MgCd5Se3Te3 (Pm)

The starting structure is that of CdTe (F-43m), with 1/6 of the Cd replaced by Mg and 1/2 of the Te replaced by Se in one ordered arrangement.

We optimised the atoms and lattice with plane-wave HSE06 in VASP, keeping the symmetry. For comparison we relaxed it with r2SCAN (VASP) and the machine-learned potential SevenNet-0.

Computing times, on virtual CPUs of a shared Intel Xeon server
Method | k-points | One run
HSE06 (VASP) | 2×5×2 | 8 min on 16 CPUs
r2SCAN (VASP) | 3×6×2 | 3.9 min on 4 CPUs
SCAN (VASP) | 3×6×2 | 8.7 min on 1 CPU
r2SCAN-L (VASP) | 3×6×2 | 6.7 min on 4 CPUs
HSE12s (VASP) | 2×3×1 | 4.7 min on 2 CPUs
SevenNet-0 | n/a | under 1 s on 1 CPU
One run is the wall time to compute the 12-atom cell from scratch, at fixed geometry with those k-points, plus any analysis of its bands, orbitals and charges, which differs between methods. Semilocal runs correct the energies, forces and stresses of HSE06 (VASP) for a coarse k-mesh, and a single run's time leaves them out.

Spin-orbit coupling is left out of the properties listed below, though the crystal holds Te. The HSE06 k-mesh is coarse, which can put its gap about 0.05 eV off.

data_MgCd5Se3Te3
_symmetry_space_group_name_H-M 'Pm'
_symmetry_Int_Tables_number 6
_cell_length_a 7.739
_cell_length_b 4.475
_cell_length_c 10.966
_cell_angle_alpha 90
_cell_angle_beta 90.03
_cell_angle_gamma 90
loop_
_atom_site_label
_atom_site_fract_x
_atom_site_fract_y
_atom_site_fract_z
Mg1 0.667 0 0.3192
Se1 0.5075 0.5 0.2561
Se2 0.9909 0 0.247
Se3 0.8336 0.5 0.9236
Cd1 0.9882 0 0.0039
Cd2 0.5125 0.5 0.0125
Cd3 0.8304 0.5 0.6805
Cd4 0.164 0.5 0.3178
Cd5 0.3371 0 0.6656
Te1 0.1626 0.5 0.5761
Te2 0.3338 0 0.9226
Te3 0.6725 0 0.575

Method | Band gap (eV) | Formation energy (eV/atom) | Volume per atom (Å³) | Bulk modulus (GPa)
HSE06 | 1.32 | −0.749 | 31.65 | n/a
r2SCAN | 0.95 | −0.745 | 31.56 | n/a
SevenNet-0 | n/a | −0.635 | 32.53 | 37

In HSE06 the gap is direct; the valence edge is mainly Te p; the conduction edge is mainly Cd s and Se s. LDA in the program Quantum ESPRESSO disagrees on the band gap, giving 0.25 eV. PBEsol in the program GPAW disagrees on the band gap, giving 0.47 eV.

At 0 K, SevenNet-0 finds no imaginary vibration in a supercell of 48 atoms.